Relaxed structures: YAu2Tl

Hydrostatic pressure was applied to YAu2Tl. The atoms and the lattice relaxed at each pressure.

YAu2Tl (Fm-3m), at 0.5 GPa, relaxed in r2SCAN (VASP):
{"group": "Fm-3m", "cell": {"a": 7.03}, "sites": [["Au", "8c", 0.25, 0.25, 0.25], ["Tl", "4b", 0, 0, 0.5], ["Y", "4a", 0, 0, 0]]}

YAu2Tl (Fm-3m), at 0.5 GPa, relaxed in PBEsol (VASP):
{"group": "Fm-3m", "cell": {"a": 6.945}, "sites": [["Au", "8c", 0.25, 0.25, 0.25], ["Tl", "4b", 0, 0, 0.5], ["Y", "4a", 0, 0, 0]]}

YAu2Tl (Fm-3m), at 0.5 GPa, relaxed in LDA (SIESTA):
{"group": "Fm-3m", "cell": {"a": 6.867}, "sites": [["Au", "8c", 0.25, 0.25, 0.25], ["Tl", "4b", 0, 0, 0.5], ["Y", "4a", 0, 0, 0]]}

YAu2Tl (Fm-3m), at 1 GPa, relaxed in r2SCAN (VASP):
{"group": "Fm-3m", "cell": {"a": 7.017}, "sites": [["Au", "8c", 0.25, 0.25, 0.25], ["Tl", "4b", 0, 0, 0.5], ["Y", "4a", 0, 0, 0]]}

YAu2Tl (Fm-3m), at 1 GPa, relaxed in PBEsol (VASP):
{"group": "Fm-3m", "cell": {"a": 6.933}, "sites": [["Au", "8c", 0.25, 0.25, 0.25], ["Tl", "4b", 0, 0, 0.5], ["Y", "4a", 0, 0, 0]]}

YAu2Tl (Fm-3m), at 1 GPa, relaxed in LDA (SIESTA):
{"group": "Fm-3m", "cell": {"a": 6.857}, "sites": [["Au", "8c", 0.25, 0.25, 0.25], ["Tl", "4b", 0, 0, 0.5], ["Y", "4a", 0, 0, 0]]}

YAu2Tl (Fm-3m), at 1.5 GPa, relaxed in r2SCAN (VASP):
{"group": "Fm-3m", "cell": {"a": 7.004}, "sites": [["Au", "8c", 0.25, 0.25, 0.25], ["Tl", "4b", 0, 0, 0.5], ["Y", "4a", 0, 0, 0]]}

YAu2Tl (Fm-3m), at 1.5 GPa, relaxed in PBEsol (VASP):
{"group": "Fm-3m", "cell": {"a": 6.921}, "sites": [["Au", "8c", 0.25, 0.25, 0.25], ["Tl", "4b", 0, 0, 0.5], ["Y", "4a", 0, 0, 0]]}

YAu2Tl (Fm-3m), at 1.5 GPa, relaxed in LDA (SIESTA):
{"group": "Fm-3m", "cell": {"a": 6.848}, "sites": [["Au", "8c", 0.25, 0.25, 0.25], ["Tl", "4b", 0, 0, 0.5], ["Y", "4a", 0, 0, 0]]}
